Computed properties of SrPbSe2 (P4/mmm)

SrPbSe2 was modelled from SrSnSe2 (Cm) by replacing Sn by Pb.

VASP relaxed the cell in HSE06, with PBE PAW potentials (Se, Sr_sv, Pb_d), a 500 eV cutoff, Gaussian smearing of 0.02 eV, 25% exact exchange screened at 0.2 1/Å, and energies, forces and stresses corrected to twice the k-points along each axis by r2SCAN's change. A copy was also relaxed with r2SCAN (VASP).

Computing times, on virtual CPUs of a shared Intel Xeon server
Method | k-points | One run
HSE06 (VASP) | 5×5×4 | 4.9 min on 16 CPUs
r2SCAN (VASP) | 6×6×5 | 61 s on 1 CPU
r2SCAN-L (VASP) | 6×6×5 | 78 s on 1 CPU
LAK (VASP) | 6×6×5 | 82 s on 1 CPU
r2SCAN0 (VASP) | 4×4×3 | 97 s on 12 CPUs
RPA@r2SCAN (VASP) | n/a | 77 min on 8 CPUs
One run is the wall time to compute the 4-atom cell from scratch, at fixed geometry with those k-points, plus any analysis of its bands, orbitals and charges, which differs between methods. Semilocal runs correct the energies, forces and stresses of HSE06 (VASP) and r2SCAN0 (VASP) for a coarse k-mesh, and a single run's time leaves them out. The RPA's time for a cell covers about twenty starts of its program, on the primitive cell and several k-meshes, which count as one run.

Spin-orbit coupling is left out of the gap, though the crystal holds Pb. A mobility here is the drift mobility that phonons alone allow, with no impurities, defects or alloy disorder; a Hall mobility can be 0.6 to 2 times that. It is from the Boltzmann equation at its own method's geometry, with bands fitted to a separate HSE06 run and spin–orbit coupling added. The phonons and couplings are PBEsol's, as the program for them takes no meta-GGA. The phonons are adjusted to match the speeds of sound and zone-centre vibrations of that method, and PBEsol's permittivity is lowered by a rule tuned to measured ones. In tests with r2SCAN the mobility was 0.7 to 1.2 times the highest measured one for the purest crystals (Si, Ge, GaAs and InP). Across 33 crystals this ratio was typically 1.3, as it was with PBEsol, and between 0.8 and 5 in four cases out of five. A change of under about 10% can be numerical.

Method | Band gap (eV) | Formation energy (eV/atom) | Volume per atom (Å³) | Electron mobility at 300 K (mean over directions), in cm²/(V s)
HSE06 | 1.32 | −1.447 | 30.06 | n/a
r2SCAN | 1.19 | −1.537 | 30.19 | 359

In HSE06 the gap is direct. r2SCAN0 typically makes a semiconductor's gap 0.7 eV too wide. The hybrid r2SCAN0 in the program VASP disagrees on the band gap, giving 2.18 eV. LDA in the program GPAW disagrees on the band gap, giving 0.60 eV.

At 0 K, PBEsol in the program Quantum ESPRESSO finds no imaginary vibration at the zone centre. The RPA's numerical error is about 5 meV per atom in a crystal with a clear gap and 15 in one without, or at times three times that, so it doesn't resolve smaller differences. In RPA@r2SCAN (VASP), at the HSE06 geometry, this crystal's formation energy from the elements is −1.504 eV/atom.

The crystal is tetragonal (P4/mmm). Its primitive cell in fractional coordinates:
a, b, c = 4.398, 4.398, 6.216 Å; α, β, γ = 90°, 90°, 90°
Se 0.0007 0.0007 0.5002
Se 0.5007 0.5007 0.0002
Sr 0.0007 0.0007 0.0002
Pb 0.5007 0.5007 0.5002